Relaxed structures: Ag3Al5

In Ag3Al5, every Ag atom was replaced by Cu, Ru or Rh. Each began in the structure of Ag3Al5, and the atoms and the lattice relaxed within its symmetry.

Ag3Al5 (Fmm2), relaxed in PBEsol:
{"group": "Fmm2", "cell": {"a": 5.757, "b": 8.011, "c": 11.269}, "sites": [["Ag", "4a", 0, 0, 0.0009], ["Ag", "8b", 0.25, 0.25, 0.1377], ["Al", "4a", 0, 0, 0.2554], ["Al", "4a", 0, 0, 0.5052], ["Al", "4a", 0, 0, 0.7576], ["Al", "8b", 0.25, 0.25, 0.3856]]}

Cu3Al5 (Fmm2), relaxed in r2SCAN:
{"group": "Fmm2", "cell": {"a": 5.42, "b": 7.505, "c": 10.977}, "sites": [["Al", "4a", 0, 0, 0.24], ["Al", "4a", 0, 0, 0.5172], ["Al", "4a", 0, 0, 0.7577], ["Al", "8b", 0.25, 0.25, 0.3894], ["Cu", "4a", 0, 0, 0.0029], ["Cu", "8b", 0.25, 0.25, 0.1345]]}

Cu3Al5 (Fmm2), relaxed in PBEsol:
{"group": "Fmm2", "cell": {"a": 5.402, "b": 7.493, "c": 11.048}, "sites": [["Al", "4a", 0, 0, 0.2382], ["Al", "4a", 0, 0, 0.5182], ["Al", "4a", 0, 0, 0.7578], ["Al", "8b", 0.25, 0.25, 0.39], ["Cu", "4a", 0, 0, 0.0033], ["Cu", "8b", 0.25, 0.25, 0.1341]]}

Ru3Al5 (I4mm), relaxed in PBEsol:
{"group": "I4mm", "cell": {"a": 4.428, "c": 11.354}, "sites": [["Al", "2a", 0, 0, 0.2432], ["Al", "2a", 0, 0, 0.4783], ["Al", "2a", 0, 0, 0.7588], ["Al", "4b", 0, 0.5, 0.1136], ["Ru", "2a", 0, 0, 0.0105], ["Ru", "4b", 0, 0.5, 0.3583]]}

Rh3Al5 (Fmm2), relaxed in PBEsol:
{"group": "Fmm2", "cell": {"a": 5.776, "b": 7.199, "c": 10.916}, "sites": [["Al", "4a", 0, 0, 0.2315], ["Al", "4a", 0, 0, 0.5222], ["Al", "4a", 0, 0, 0.7562], ["Al", "8b", 0.25, 0.25, 0.3895], ["Rh", "4a", 0, 0, 0.9823], ["Rh", "8b", 0.25, 0.25, 0.1472]]}

Cu3Al5 (Fmm2), held on the lattice of Ag3Al5, relaxed in r2SCAN:
{"group": "Fmm2", "cell": {"a": 5.779, "b": 8.028, "c": 11.311}, "sites": [["Al", "4a", 0, 0, 0.2348], ["Al", "4a", 0, 0, 0.5173], ["Al", "4a", 0, 0, 0.7597], ["Al", "8b", 0.25, 0.25, 0.3904], ["Cu", "4a", 0, 0, 0.998], ["Cu", "8b", 0.25, 0.25, 0.1375]]}

Cu3Al5 (Fmm2), held on the lattice of Ag3Al5, relaxed in PBEsol:
{"group": "Fmm2", "cell": {"a": 5.757, "b": 8.011, "c": 11.27}, "sites": [["Al", "4a", 0, 0, 0.2313], ["Al", "4a", 0, 0, 0.5186], ["Al", "4a", 0, 0, 0.7601], ["Al", "8b", 0.25, 0.25, 0.3916], ["Cu", "4a", 0, 0, 0.9976], ["Cu", "8b", 0.25, 0.25, 0.1373]]}
